Relaxed structures: Cu2NiSn

Films of Cu2NiSn with (010) faces were cut to different thicknesses. Each has the bulk's composition, and bare surfaces. Indices refer to the conventional cell of the ordered crystal (P21/m). The in-plane lattice was held at the bulk's, and all atoms relaxed.

Cu2NiSn (P21/m), relaxed in AM05 (SIESTA):
{"group": "P2_1/m", "cell": {"a": 4.595, "b": 4.282, "c": 5.444, "beta": 90.27}, "sites": [["Cu", "2e", 0.1665, 0.25, 0.4981], ["Cu", "2e", 0.296, 0.75, 0.2566], ["Ni", "2e", 0.1709, 0.25, 0.0014], ["Sn", "2e", 0.3276, 0.75, 0.7656]]}

The (010) surface of Cu2NiSn (P21/m), 4.3 Å film, relaxed in PBEsol (VASP):
8
Lattice="5.4092 -0.0003 0 -0.0419 4.5807 0 0 0 15.144" pbc="T T F"
Sn 1.238 3.097 6.252
Cu 3.955 3.113 6.537
Cu 2.773 0.804 6.568
Ni 5.363 0.841 6.686
Ni 0.004 3.739 8.458
Cu 1.412 1.467 8.607
Cu 2.594 3.777 8.576
Sn 4.129 1.483 8.892

The (010) surface of Cu2NiSn (P21/m), 4.3 Å film, relaxed in AM05 (SIESTA):
8
Lattice="5.4431 0.0109 0 -0.0327 4.5966 0 0 0 15.144" pbc="T T F"
Sn 1.249 3.117 6.181
Cu 2.82 0.819 6.597
Cu 3.988 3.135 6.555
Ni 5.396 0.863 6.712
Ni 0.015 3.744 8.432
Cu 2.591 3.788 8.547
Cu 1.422 1.473 8.589
Sn 4.161 1.49 8.963

The (010) surface of Cu2NiSn (P21/m), 6.4 Å film, relaxed in PBEsol (VASP):
12
Lattice="5.4092 -0.0003 0 -0.0419 4.5807 0 0 0 17.2881" pbc="T T F"
Sn 1.229 3.074 6.29
Cu 2.717 0.781 6.516
Ni 0.016 0.778 6.614
Cu 3.968 3.169 6.562
Cu 1.391 1.477 8.644
Sn 4.113 1.486 8.644
Ni 0.028 3.78 8.644
Cu 2.57 3.808 8.644
Ni 0.016 0.778 10.674
Cu 3.968 3.169 10.726
Cu 2.717 0.781 10.772
Sn 1.229 3.074 10.998

The (010) surface of Cu2NiSn (P21/m), 6.4 Å film, relaxed in AM05 (SIESTA):
12
Lattice="5.4431 0.0109 0 -0.0327 4.5966 0 0 0 17.2881" pbc="T T F"
Sn 1.241 3.082 6.254
Cu 2.731 0.789 6.518
Ni 0.03 0.776 6.617
Cu 4.001 3.218 6.583
Cu 1.401 1.471 8.644
Sn 4.144 1.489 8.644
Ni 0.044 3.788 8.644
Cu 2.571 3.821 8.644
Ni 0.03 0.776 10.671
Cu 4.001 3.218 10.705
Cu 2.731 0.789 10.77
Sn 1.241 3.082 11.034

The (010) surface of Cu2NiSn (P21/m), 8.6 Å film, relaxed in PBEsol (VASP):
16
Lattice="5.4092 -0.0003 0 -0.0419 4.5807 0 0 0 19.4321" pbc="T T F"
Sn 1.257 3.04 6.28
Cu 2.723 0.759 6.526
Cu 3.992 3.126 6.549
Ni 0.043 0.754 6.619
Ni 0.006 3.767 8.603
Cu 2.628 3.79 8.606
Cu 1.401 1.408 8.674
Sn 4.136 1.466 8.66
Cu 2.739 0.79 10.826
Ni 5.361 0.813 10.829
Sn 1.231 3.114 10.772
Cu 3.966 3.172 10.758
Ni 5.324 3.826 12.813
Cu 1.376 1.455 12.884
Cu 2.644 3.821 12.907
Sn 4.11 1.54 13.152

The (010) surface of Cu2NiSn (P21/m), 8.6 Å film, relaxed in AM05 (SIESTA):
16
Lattice="5.4431 0.0109 0 -0.0327 4.5966 0 0 0 19.4321" pbc="T T F"
Sn 1.269 3.06 6.252
Cu 2.76 0.775 6.533
Ni 0.036 0.773 6.621
Cu 4.027 3.164 6.555
Ni 0.011 3.781 8.579
Cu 2.655 3.805 8.591
Cu 1.411 1.384 8.664
Sn 4.166 1.48 8.687
Sn 1.244 3.127 10.746
Cu 2.756 0.803 10.841
Cu 3.999 3.224 10.768
Ni 5.4 0.827 10.854
Ni 5.374 3.835 12.811
Cu 1.383 1.444 12.877
Cu 2.65 3.832 12.899
Sn 4.141 1.547 13.18
